Relaxed structures: CsCdBr3

In CsCdBr3, one Cd atom in 6 was replaced by Al, In or Au. All runs used one cell of 30 atoms, in which the atoms and the lattice relaxed.

In substituting for Cd in CsCdBr3 (P63/mmc), 1 in 6, spin-polarized, relaxed in PBEsol (VASP):
{"group": "R-3", "cell": {"a": 13.219, "c": 20.265}, "sites": [["Br", "18f", 0.0001, 0.1698, 0.5887], ["Br", "18f", 0.0003, 0.8333, 0.0826], ["Br", "18f", 0.0003, 0.167, 0.248], ["Cd", "3a", 0, 0, 0], ["Cd", "6c", 0, 0, 0.1654], ["Cd", "6c", 0, 0, 0.331], ["Cs", "18f", 0.0004, 0.6649, 0.5842], ["In", "3b", 0, 0, 0.5]]}

Au substituting for Cd in CsCdBr3 (P63/mmc), 1 in 6, spin-polarized, relaxed in PBEsol (VASP):
{"group": "P-1", "cell": {"a": 10.035, "b": 10.109, "c": 10.356, "alpha": 79.63, "beta": 81.2, "gamma": 81.19}, "sites": [["Au", "1a", 0, 0, 0], ["Br", "2i", 0.0737, 0.9116, 0.2326], ["Br", "2i", 0.0738, 0.2382, 0.4021], ["Br", "2i", 0.0856, 0.7653, 0.9279], ["Br", "2i", 0.2442, 0.4288, 0.0885], ["Br", "2i", 0.2459, 0.5845, 0.4143], ["Br", "2i", 0.2854, 0.103, 0.9219], ["Br", "2i", 0.4127, 0.2486, 0.5788], ["Br", "2i", 0.4136, 0.5779, 0.7457], ["Br", "2i", 0.418, 0.086, 0.2618], ["Cd", "1h", 0.5, 0.5, 0.5], ["Cd", "2i", 0.1746, 0.1656, 0.1567], ["Cd", "2i", 0.3277, 0.3361, 0.3336], ["Cs", "2i", 0.0909, 0.4125, 0.7493], ["Cs", "2i", 0.2566, 0.9229, 0.5947], ["Cs", "2i", 0.4138, 0.7491, 0.0752]]}
